Crystal record: Pb2ZrO6 (P-3m1)

Pb2ZrO6 was modelled from Ce2HfO6 (P-3m1; itself made from CeO2 by substitution) by replacing Hf by Zr, then replacing Ce by Pb.

Method
The geometry is from PBEsol (VASP, 520 eV cutoff) under symmetry constraints. Single-point runs followed with the hybrid HSE06 (VASP). Values from the machine-learned potential MACE-MPA-0 follow a separate relaxation.

Computing times, on virtual CPUs of a shared Intel Xeon server
Method | k-points | One run
PBEsol (VASP) | 8×8×3 | 59 s on 1 CPU
r2SCAN (VASP) | 8×8×3 | 3.1 min on 1 CPU
HSE06 (VASP) | 5×5×2 | 5.4 min on 8 CPUs
MACE-MPA-0 | n/a | under 1 s on 1 CPU
One run is the wall time to compute the 9-atom cell from scratch, at fixed geometry with those k-points, plus any analysis of its bands, orbitals and charges, which differs between methods.

A machine-learned potential finds that this structure, once disturbed, distorts and gains at least 63 meV per atom. Spin-orbit coupling is left out of the properties listed below, though the crystal holds Pb.

Properties
Property | Method and value
Band gap (eV) | PBEsol gives 0.15, HSE06 gives 0.91
Formation energy (eV/atom) | PBEsol gives −1.719, MACE-MPA-0 gives −1.726
Volume per atom (Å³) | PBEsol gives 12.07, MACE-MPA-0 gives 12.57
Bulk modulus (GPa) | PBEsol gives 156, MACE-MPA-0 gives 86

In GPAW, PBEsol gives a band gap of 0.23 eV.

Stability
At 0 K, PBEsol finds no imaginary vibration at the zone centre, though MACE-MPA-0 finds it unstable, with imaginary vibration in a supercell of 36 atoms (down to 165i cm⁻¹).

Structure
The crystal is trigonal (P-3m1). Its primitive cell in extended XYZ format, in Å:
9
Lattice="0 3.1076 1.7942 0 -3.1076 1.7942 9.7418 0 0" pbc="T T T"
O 9.002 1.036 1.794
O 7.469 0 0
O 5.711 -1.036 1.794
O 4.031 1.036 1.794
O 2.273 0 0
O 0.74 -1.036 1.794
Pb 6.585 1.036 1.794
Pb 3.156 -1.036 1.794
Zr 0 0 0

Zr has 8 O at 2.20 to 2.27 Å; Pb has 8 O at 2.25 to 2.55 Å.